Computed properties of Zr2SnGeO8 (Immm)

This crystal was built from HfSnO4 (Cmmm; itself made from SnO2 by substitution) by replacing Hf by Zr, then replacing 50% of the Sn by Ge in an ordered pattern.

Method
Structure relaxed by LDA in the program VASP. Also run on that structure: the hybrid HSE06@PBE (GPAW) and SCAN (VASP). Relaxed separately: the machine-learned potential SevenNet-l3i5.

Computing times, on virtual CPUs of a shared server
Method | k-points | One run
LDA (VASP) | 5×5×5 | not given
SCAN (VASP) | 5×5×5 | not given
HSE06@PBE (GPAW) | 3×3×3 | 1.8 min on 4 CPUs
SevenNet-l3i5 | n/a | 1.1 s on 1 CPU
One run is the wall time to compute the 12-atom cell from scratch, at fixed geometry with those k-points, plus any analysis of its bands, orbitals and charges, which differs between methods.

Structure
The crystal is orthorhombic (Immm). Its primitive cell in POSCAR format:
Zr2SnGeO8
1.0
3.3183 -3.3477 3.1221
3.3183 3.3477 3.1221
-3.3183 -3.3477 3.1221
O Ge Sn Zr
8 1 1 2
Direct
0.2071 0.25 0.0429
0.1985 0.75 0.5515
0.7929 0.25 0.4571
0.8015 0.75 0.9485
0.6877 0.8313 0.519
0.6877 0.2934 0.981
0.3123 0.2066 0.519
0.3123 0.6687 0.981
0.5 0.25 0.75
0.5 0.75 0.25
0 0.0009 0.0009
0 0.4991 0.4991

Zr has 6 O at 2.05 to 2.09 Å; Sn has 6 O at 2.00 to 2.10 Å; Ge has 6 O at 1.91 to 1.94 Å.

Properties
Property | Method and value
Band gap (eV) | LDA gives 1.84, HSE06@PBE gives 3.80, SCAN gives 2.49
Formation energy (eV/atom) | LDA gives −2.888, SevenNet-l3i5 gives −2.422
Volume per atom (Å³) | LDA gives 11.56, SevenNet-l3i5 gives 12.26
Mean static permittivity | LDA gives 20.1
Bulk modulus (GPa) | SevenNet-l3i5 gives 191
Harmonic-mean electron mass (m_e) | LDA gives 0.386, SCAN gives 0.401

In LDA the gap is direct in this ordered cell; the valence edge is mainly O p. The force field rigid-ion Morse disagrees on the bulk modulus, giving 251 GPa.

Stability
At 0 K, LDA finds a vibration that is very soft or unstable.